Relaxed structures: PtIn2

In PtIn2, every In atom was replaced by Cd or Pb. Each began in the structure of PtIn2, and the atoms and the lattice relaxed within its symmetry.

PtIn2 (Fm-3m), relaxed in SOGGA (VASP):
{"group": "Fm-3m", "cell": {"a": 6.35}, "sites": [["In", "8c", 0.25, 0.25, 0.25], ["Pt", "4a", 0, 0, 0]]}

PtIn2 (Fm-3m), relaxed in LDA+SOC (our DFT code):
{"group": "Fm-3m", "cell": {"a": 6.308}, "sites": [["In", "8c", 0.25, 0.25, 0.25], ["Pt", "4a", 0, 0, 0]]}

PtIn2 (Fm-3m), relaxed in SCAN (GPAW):
{"group": "Fm-3m", "cell": {"a": 6.339}, "sites": [["In", "8c", 0.25, 0.25, 0.25], ["Pt", "4a", 0, 0, 0]]}

PtCd2 (Fm-3m), relaxed in r2SCAN (our DFT code):
{"group": "Fm-3m", "cell": {"a": 6.38}, "sites": [["Cd", "8c", 0.25, 0.25, 0.25], ["Pt", "4a", 0, 0, 0]]}

PtCd2 (Fm-3m), relaxed in SOGGA (VASP):
{"group": "Fm-3m", "cell": {"a": 6.316}, "sites": [["Cd", "8c", 0.25, 0.25, 0.25], ["Pt", "4a", 0, 0, 0]]}

PtCd2 (Fm-3m), relaxed in LDA+SOC (our DFT code):
{"group": "Fm-3m", "cell": {"a": 6.252}, "sites": [["Cd", "8c", 0.25, 0.25, 0.25], ["Pt", "4a", 0, 0, 0]]}

PtCd2 (Fm-3m), relaxed in SCAN (GPAW):
{"group": "Fm-3m", "cell": {"a": 6.327}, "sites": [["Cd", "8c", 0.25, 0.25, 0.25], ["Pt", "4a", 0, 0, 0]]}

PtCd2 (Fm-3m), relaxed in HSE06 (our DFT code):
{"group": "Fm-3m", "cell": {"a": 6.41}, "sites": [["Cd", "8c", 0.25, 0.25, 0.25], ["Pt", "4a", 0, 0, 0]]}

PtCd2 (Fm-3m), relaxed in LDA (SIESTA):
{"group": "Fm-3m", "cell": {"a": 6.261}, "sites": [["Cd", "8c", 0.25, 0.25, 0.25], ["Pt", "4a", 0, 0, 0]]}

PtPb2 (Fm-3m), relaxed in PBEsol (VASP):
{"group": "Fm-3m", "cell": {"a": 6.708}, "sites": [["Pb", "8c", 0.25, 0.25, 0.25], ["Pt", "4a", 0, 0, 0]]}

PtPb2 (Fm-3m), relaxed in SOGGA (VASP):
{"group": "Fm-3m", "cell": {"a": 6.673}, "sites": [["Pb", "8c", 0.25, 0.25, 0.25], ["Pt", "4a", 0, 0, 0]]}

PtPb2 (Fm-3m), relaxed in LDA+SOC (our DFT code):
{"group": "Fm-3m", "cell": {"a": 6.628}, "sites": [["Pb", "8c", 0.25, 0.25, 0.25], ["Pt", "4a", 0, 0, 0]]}

PtPb2 (Fm-3m), relaxed in SCAN (GPAW):
{"group": "Fm-3m", "cell": {"a": 6.691}, "sites": [["Pb", "8c", 0.25, 0.25, 0.25], ["Pt", "4a", 0, 0, 0]]}

PtPb2 (Fm-3m), relaxed in HSE06 (our DFT code):
{"group": "Fm-3m", "cell": {"a": 6.736}, "sites": [["Pb", "8c", 0.25, 0.25, 0.25], ["Pt", "4a", 0, 0, 0]]}

PtPb2 (Fm-3m), relaxed in LDA (SIESTA):
{"group": "Fm-3m", "cell": {"a": 6.679}, "sites": [["Pb", "8c", 0.25, 0.25, 0.25], ["Pt", "4a", 0, 0, 0]]}

PtPb2 (Fm-3m), held on the lattice of PtIn2, relaxed in r2SCAN (our DFT code):
{"group": "Fm-3m", "cell": {"a": 6.406}, "sites": [["Pb", "8c", 0.25, 0.25, 0.25], ["Pt", "4a", 0, 0, 0]]}

PtPb2 (Fm-3m), held on the lattice of PtIn2, relaxed in PBEsol (VASP):
{"group": "Fm-3m", "cell": {"a": 6.375}, "sites": [["Pb", "8c", 0.25, 0.25, 0.25], ["Pt", "4a", 0, 0, 0]]}

PtPb2 (Fm-3m), held on the lattice of PtIn2, relaxed in SOGGA (VASP):
{"group": "Fm-3m", "cell": {"a": 6.35}, "sites": [["Pb", "8c", 0.25, 0.25, 0.25], ["Pt", "4a", 0, 0, 0]]}

PtPb2 (Fm-3m), held on the lattice of PtIn2, relaxed in LDA+SOC (our DFT code):
{"group": "Fm-3m", "cell": {"a": 6.307}, "sites": [["Pb", "8c", 0.25, 0.25, 0.25], ["Pt", "4a", 0, 0, 0]]}

PtPb2 (Fm-3m), held on the lattice of PtIn2, relaxed in SCAN (GPAW):
{"group": "Fm-3m", "cell": {"a": 6.338}, "sites": [["Pb", "8c", 0.25, 0.25, 0.25], ["Pt", "4a", 0, 0, 0]]}

PtPb2 (Fm-3m), held on the lattice of PtIn2, relaxed in HSE06 (our DFT code):
{"group": "Fm-3m", "cell": {"a": 6.405}, "sites": [["Pb", "8c", 0.25, 0.25, 0.25], ["Pt", "4a", 0, 0, 0]]}

PtPb2 (Fm-3m), held on the lattice of PtIn2, relaxed in LDA (SIESTA):
{"group": "Fm-3m", "cell": {"a": 6.338}, "sites": [["Pb", "8c", 0.25, 0.25, 0.25], ["Pt", "4a", 0, 0, 0]]}
